CoPSe4 (C2/m)

This crystal was built from MnPSe4 (C2/m) by replacing Mn by Co.

Structure relaxed by r2SCAN+rVV10 in the program VASP. Also run on that structure: the hybrid HSE06 (VASP). Relaxed separately: rev-vdW-DF2 (VASP).

Computing times, on virtual CPUs of a shared Intel Xeon server
Method | k-points | One run
r2SCAN+rVV10 (VASP) | 11×7×11 | not given
rev-vdW-DF2 (VASP) | 11×7×11 | not given
HSE06 (VASP) | 6×4×6 | not given
PBEsol+DMFT (w2dynamics) | 10×6×10 | 8.2 min on 8 CPUs
One run is the wall time to compute the 6-atom cell from scratch, at fixed geometry with those k-points, plus any analysis of its bands, orbitals and charges, which differs between methods. DMFT's k-points and times are for primitive cells, which can have fewer atoms, and one run covers its bands and all the iterations of its loop.

The properties listed below are for a state with no moment on Co. The formation energy's elemental references include orthorhombic P.

Property | Method and value
Band gap (eV) | r2SCAN+rVV10 gives 0.28, HSE06 gives 0.37, rev-vdW-DF2 gives 0.00
Formation energy (eV/atom) | r2SCAN+rVV10 gives −0.235, rev-vdW-DF2 gives −0.217
Volume per atom (Å³) | r2SCAN+rVV10 gives 20.05, rev-vdW-DF2 gives 19.77

Dynamical mean-field theory (PBEsol+DMFT in w2dynamics; U = 7.3 eV and J = 0.88 eV on Co d; a static U of 2 eV on P p and 3 eV on Se p) describes the paramagnet at 600 K. Such results depend on U and J, and a gap is typically 0.6 eV off. The paramagnet is an insulator, whose states are 34% Co d just below the gap and 31% just above. It has a gap of about 0.5 eV and no large unscreened d moment.

data_CoPSe4
_symmetry_space_group_name_H-M 'C2/m'
_symmetry_Int_Tables_number 12
_cell_length_a 11.87
_cell_length_b 3.453
_cell_length_c 5.964
_cell_angle_alpha 90
_cell_angle_beta 100.2
_cell_angle_gamma 90
loop_
_atom_site_label
_atom_site_fract_x
_atom_site_fract_y
_atom_site_fract_z
P1 0 0.5 0.5
Co1 0 0 0
Se1 0.1177 0 0.3634
Se2 0.3894 0 0.1263

Co has 6 Se at 2.36 to 2.37 Å; P has 6 Se at 2.38 to 2.45 Å.